Relaxed structures: SnGe3

In SnGe3, every Sn atom was replaced by Si or Pb. Each began in the structure of SnGe3, and the atoms and the lattice relaxed within its symmetry.

SnGe3 (Cmcm), relaxed in PBE (GPAW):
{"group": "Cmcm", "cell": {"a": 8.47, "b": 11.968, "c": 4.243}, "sites": [["Ge", "4c", 0, 0.1782, 0.25], ["Ge", "8g", 0.2414, 0.0584, 0.25], ["Sn", "4c", 0, 0.3115, 0.75]]}

SnGe3 (Cmcm), relaxed in LDA (VASP):
{"group": "Cmcm", "cell": {"a": 8.307, "b": 11.737, "c": 4.161}, "sites": [["Ge", "4c", 0, 0.1779, 0.25], ["Ge", "8g", 0.2416, 0.0582, 0.25], ["Sn", "4c", 0, 0.3115, 0.75]]}

SiGe3 (Cmcm), relaxed in PBE (GPAW):
{"group": "Cmcm", "cell": {"a": 8.041, "b": 11.352, "c": 4.025}, "sites": [["Ge", "4c", 0, 0.1908, 0.25], ["Ge", "8g", 0.2467, 0.436, 0.75], ["Si", "4c", 0, 0.3127, 0.75]]}

SiGe3 (Cmcm), relaxed in LDA (VASP):
{"group": "Cmcm", "cell": {"a": 7.905, "b": 11.155, "c": 3.958}, "sites": [["Ge", "4c", 0, 0.1906, 0.25], ["Ge", "8g", 0.247, 0.4361, 0.75], ["Si", "4c", 0, 0.3126, 0.75]]}

PbGe3 (Cmcm), relaxed in LDA (VASP):
{"group": "Cmcm", "cell": {"a": 8.463, "b": 12.048, "c": 4.2}, "sites": [["Ge", "4c", 0, 0.1726, 0.25], ["Ge", "8g", 0.2374, 0.0568, 0.25], ["Pb", "4c", 0, 0.3123, 0.75]]}

PbGe3 (Cmcm), held on the lattice of SnGe3, relaxed in PBE (GPAW):
{"group": "Cmcm", "cell": {"a": 8.47, "b": 11.968, "c": 4.243}, "sites": [["Ge", "4c", 0, 0.1738, 0.25], ["Ge", "8g", 0.238, 0.0566, 0.25], ["Pb", "4c", 0, 0.3122, 0.75]]}

PbGe3 (Cmcm), held on the lattice of SnGe3, relaxed in LDA (VASP):
{"group": "Cmcm", "cell": {"a": 8.307, "b": 11.737, "c": 4.162}, "sites": [["Ge", "4c", 0, 0.1728, 0.25], ["Ge", "8g", 0.2383, 0.0563, 0.25], ["Pb", "4c", 0, 0.312, 0.75]]}
